Relaxed structures: CaI2

One point defect at a time was put into CaI2: Ca interstitial; H interstitial. The perfect cell has 24 atoms. Its lattice was held, and the atoms relaxed.

CaI2 (Pnnm), relaxed in AM05 (SIESTA):
{"group": "Pnnm", "cell": {"a": 7.109, "b": 7.577, "c": 4.622}, "sites": [["Ca", "2a", 0, 0, 0], ["I", "4g", 0.244, 0.1554, 0.5]]}

A neutral Ca interstitial in CaI2 (Pnnm), 24-atom cell, relaxed in r2SCAN (our DFT code):
{"group": "C2/m", "cell": {"a": 14.281, "b": 18.483, "c": 10.424, "beta": 133.24}, "sites": [["Ca", "2d", 0, 0.5, 0.5], ["Ca", "4f", 0.25, 0.25, 0.5], ["Ca", "4i", 0.2415, 0, 0.4996], ["Ca", "8j", 0.2454, 0.1265, 0.9912], ["I", "4i", 0.2055, 0, 0.1574], ["I", "4i", 0.2065, 0.5, 0.1554], ["I", "8j", 0.0455, 0.3769, 0.3343], ["I", "8j", 0.0484, 0.1271, 0.343], ["I", "8j", 0.2085, 0.2484, 0.1621]]}

A neutral Ca interstitial in CaI2 (Pnnm), 24-atom cell, relaxed in PBEsol (our DFT code):
{"group": "C2/m", "cell": {"a": 14.016, "b": 18.2, "c": 10.252, "beta": 133.12}, "sites": [["Ca", "2d", 0, 0.5, 0.5], ["Ca", "4f", 0.25, 0.25, 0.5], ["Ca", "4i", 0.2387, 0, 0.4995], ["Ca", "8j", 0.2462, 0.1266, 0.9934], ["I", "4i", 0.2023, 0.5, 0.1503], ["I", "4i", 0.2031, 0, 0.1581], ["I", "8j", 0.0466, 0.1277, 0.346], ["I", "8j", 0.0469, 0.3775, 0.3359], ["I", "8j", 0.2045, 0.2486, 0.1587]]}

A neutral Ca interstitial in CaI2 (Pnnm), 24-atom cell, relaxed in AM05 (SIESTA):
{"group": "C2/m", "cell": {"a": 14.218, "b": 18.49, "c": 10.39, "beta": 133.17}, "sites": [["Ca", "2d", 0, 0.5, 0.5], ["Ca", "4f", 0.25, 0.25, 0.5], ["Ca", "4i", 0.2466, 0, 0.5033], ["Ca", "8j", 0.2434, 0.1266, 0.9879], ["I", "4i", 0.2028, 0.5, 0.1508], ["I", "4i", 0.206, 0, 0.1557], ["I", "8j", 0.0443, 0.376, 0.3348], ["I", "8j", 0.0516, 0.1262, 0.3481], ["I", "8j", 0.2056, 0.2481, 0.1581]]}

A neutral H interstitial in CaI2 (Pnnm), 24-atom cell, spin-polarized, relaxed in r2SCAN (our DFT code):
25
Lattice="-7.5945 0 7.1407 7.5945 0 7.1407 0 9.2414 -7.1407" pbc="T T T"
I 5.006 9.202 -1.86
I -2.555 9.188 -1.808
I 1.224 6.847 -1.689
H -1.157 2.276 -0.253
Ca -0.047 0.06 0.001
Ca -0.047 4.493 0.001
Ca 0.023 9.177 0.03
I -1.21 6.855 1.736
I 6.384 6.938 1.736
I -4.964 4.557 1.846
I 2.577 4.599 1.845
I -5.018 9.195 1.845
I 2.631 9.236 1.846
I -0.997 2.276 2.106
Ca 3.796 2.276 3.546
Ca -3.757 2.276 3.619
Ca -3.806 6.884 3.577
Ca 3.788 6.91 3.577
I -2.555 4.606 5.333
I 5.006 4.592 5.28
I -6.27 2.276 5.422
I 1.285 2.276 5.5
I 1.224 6.947 5.452
Ca 0.023 4.617 7.171
I -1.195 2.276 8.879

A neutral H interstitial in CaI2 (Pnnm), 24-atom cell, spin-polarized, relaxed in PBEsol (our DFT code):
25
Lattice="-7.4834 0 7.008 7.4834 0 7.008 0 9.1001 -7.008" pbc="T T T"
I 4.897 9.079 -1.784
I 1.172 6.729 -1.686
I -2.548 9.052 -1.746
H -1.083 2.241 -0.236
Ca -0.053 0.079 0.007
Ca -0.053 4.404 0.007
Ca 0.02 9.028 0.031
I -1.167 6.743 1.74
I 6.316 6.84 1.74
I -4.862 4.494 1.774
I 2.568 4.53 1.769
I -4.915 9.053 1.769
I 2.622 9.089 1.774
I -0.939 2.241 2.115
Ca -3.7 2.241 3.536
Ca 3.737 2.241 3.47
Ca -3.753 6.785 3.517
Ca 3.731 6.798 3.517
I 4.897 4.504 5.224
I -6.221 2.241 5.264
I -2.548 4.531 5.262
I 1.172 6.854 5.322
I 1.235 2.241 5.367
Ca 0.02 4.554 7.039
I -1.147 2.241 8.744

A neutral H interstitial in CaI2 (Pnnm), 24-atom cell, spin-polarized, relaxed in AM05 (SIESTA):
25
Lattice="-7.5771 0 7.1091 7.5771 0 7.1091 0 9.245 -7.1091" pbc="T T T"
I -2.59 9.196 -1.788
I 4.952 9.22 -1.832
I 1.179 6.836 -1.692
H -1.079 2.277 -0.248
Ca -0.059 0.084 0.005
Ca -0.059 4.47 0.005
Ca 0.017 9.171 0.031
I -1.177 6.848 1.745
I 6.4 6.951 1.745
I -4.916 4.564 1.817
I 2.607 4.598 1.814
I -4.97 9.201 1.814
I 2.661 9.235 1.817
I -0.944 2.277 2.148
Ca 3.787 2.277 3.52
Ca -3.745 2.277 3.589
Ca -3.803 6.89 3.564
Ca 3.774 6.909 3.564
I -2.59 4.603 5.321
I 4.952 4.579 5.278
I -6.297 2.277 5.358
I 1.179 6.963 5.417
I 1.245 2.277 5.465
Ca 0.017 4.628 7.14
I -1.154 2.277 8.852
